Computed properties of WGeSi (F222)

WGeSi was derived from TiGeSi (F222; itself made from TiSi2 by substitution) by replacing Ti by W.

Our DFT code relaxed the cell in r2SCAN, with our DFT code's soft PAW datasets, plane waves to 500 eV, Gaussian smearing of 0.1 eV. A copy was also relaxed with PBEsol (our DFT code).

Computing times, on virtual CPUs of a shared AMD EPYC server
Method | k-points | One run
r2SCAN (our DFT code) | 10×10×10 | 1.7 min on 1 CPU
PBEsol (our DFT code) | 10×10×10 | 56 s on 1 CPU
TM (VASP) | 10×10×10 | not given
LAK (VASP) | 10×10×10 | not given
HSE06 (our DFT code) | 8×8×8 | 79 s on 4 CPUs
HISS (our DFT code) | 8×8×8 | 80 s on 4 CPUs
One run is the wall time to compute the 6-atom cell from scratch, at fixed geometry with those k-points, plus any analysis of its bands, orbitals and charges, which differs between methods.

A machine-learned potential finds that this structure, once disturbed, distorts and gains at least 8 meV per atom. The plasma energy is the unscreened one, from the bands' slopes on the Fermi surface, which was sampled on a fine grid of its own, and not on the k-mesh. It is not the plasmon's energy, which is shifted by transitions between bands. Among metals that have been measured, Drude fits to optical data mostly come within 10% of such values for simple and noble metals. They are up to about 40% lower for transition metals and their compounds, and lower still for strongly correlated ones. The mean over directions is a root mean square. Spin-orbit coupling can matter with W: in tests on metals with 5d elements, it lowered the plasma energy by 5% typically and 17% at most. The product ρλ of resistivity and mean free path follows from the Fermi surface alone, which was sampled on a fine grid of its own, and not on the k-mesh. It assumes one mean free path λ for all electrons, and gives neither ρ nor λ by itself. The smaller it is, the less resistivity a thin film's or wire's surfaces add. As a guide to real films it is rough: among metals that have been measured, fits to resistivity against thickness match it for some, and are larger for most, at times tenfold. The mean over directions is a harmonic one. Spin-orbit coupling can matter with W: in tests on W and Pt, it raised ρλ by 10 to 25%.

data_WGeSi
_symmetry_space_group_name_H-M 'F222'
_symmetry_Int_Tables_number 22
_cell_length_a 4.661
_cell_length_b 8.102
_cell_length_c 9.038
_cell_angle_alpha 90
_cell_angle_beta 90
_cell_angle_gamma 90
loop_
_atom_site_label
_atom_site_fract_x
_atom_site_fract_y
_atom_site_fract_z
Si1 0 0.1651 0
W1 0 0 0.5
W2 0.25 0.25 0.75
Ge1 0.25 0.0868 0.25

Property | r2SCAN | PBEsol
Formation energy (eV/atom) | 0.086 | −0.080
Volume per atom (Å³) | 14.22 | 14.14
Drude plasma energy (mean over directions), in eV | 3.36 | 3.47
Resistivity times mean free path, ρλ (mean over directions), in 10⁻¹⁶ Ω m² | 19.9 | 18.3

It has no band gap in r2SCAN, and the states at the Fermi level are mainly W d. It has none in HSE06 or HISS either.

At 0 K, PBEsol finds no imaginary vibration at the zone centre. In r2SCAN it is unstable against its elements.